Relaxed structures: AgNa4Cl5

Biaxial strain was applied to AgNa4Cl5 in the (001) plane. Positive strain is tensile. Indices refer to the conventional cell of the ordered crystal (Immm). On the cubic axes of the simpler crystal in which Na and Ag aren't told apart, (001) is of the type {110}. The atoms and the rest of the lattice relaxed, so that the only stress is the imposed one.

AgNa4Cl5 (Immm), relaxed in PBEsol (VASP):
{"group": "Immm", "cell": {"a": 3.951, "b": 5.561, "c": 19.562}, "sites": [["Ag", "2a", 0, 0, 0], ["Cl", "2d", 0, 0.5, 0], ["Cl", "4j", 0, 0.5, 0.2001], ["Cl", "4j", 0, 0.5, 0.4035], ["Na", "4i", 0, 0, 0.1988], ["Na", "4i", 0, 0, 0.4016]]}

AgNa4Cl5 (Immm), -1.5% biaxial strain in the (001) plane, relaxed in PBEsol (VASP):
{"group": "Immm", "cell": {"a": 3.891, "b": 5.478, "c": 19.834}, "sites": [["Ag", "2a", 0, 0, 0], ["Cl", "2d", 0, 0.5, 0], ["Cl", "4j", 0, 0.5, 0.2], ["Cl", "4j", 0, 0.5, 0.4028], ["Na", "4i", 0, 0, 0.1991], ["Na", "4i", 0, 0, 0.4015]]}

AgNa4Cl5 (Immm), -3% biaxial strain in the (001) plane, relaxed in PBEsol (VASP):
{"group": "Immm", "cell": {"a": 3.832, "b": 5.394, "c": 20.131}, "sites": [["Ag", "2a", 0, 0, 0], ["Cl", "2d", 0, 0.5, 0], ["Cl", "4j", 0, 0.5, 0.1998], ["Cl", "4j", 0, 0.5, 0.4021], ["Na", "4i", 0, 0, 0.1995], ["Na", "4i", 0, 0, 0.4014]]}

AgNa4Cl5 (Immm), -4.5% biaxial strain in the (001) plane, relaxed in PBEsol (VASP):
{"group": "Immm", "cell": {"a": 3.773, "b": 5.311, "c": 20.447}, "sites": [["Ag", "2a", 0, 0, 0], ["Cl", "2d", 0, 0.5, 0], ["Cl", "4j", 0, 0.5, 0.1997], ["Cl", "4j", 0, 0.5, 0.4013], ["Na", "4i", 0, 0, 0.1999], ["Na", "4i", 0, 0, 0.4012]]}

AgNa4Cl5 (Immm), -4.5% biaxial strain in the (001) plane, other dimensions held, relaxed in PBEsol (VASP):
{"group": "Immm", "cell": {"a": 3.773, "b": 5.311, "c": 19.562}, "sites": [["Ag", "2a", 0, 0, 0], ["Cl", "2d", 0, 0.5, 0], ["Cl", "4j", 0, 0.5, 0.1997], ["Cl", "4j", 0, 0.5, 0.4007], ["Na", "4i", 0, 0, 0.1999], ["Na", "4i", 0, 0, 0.401]]}
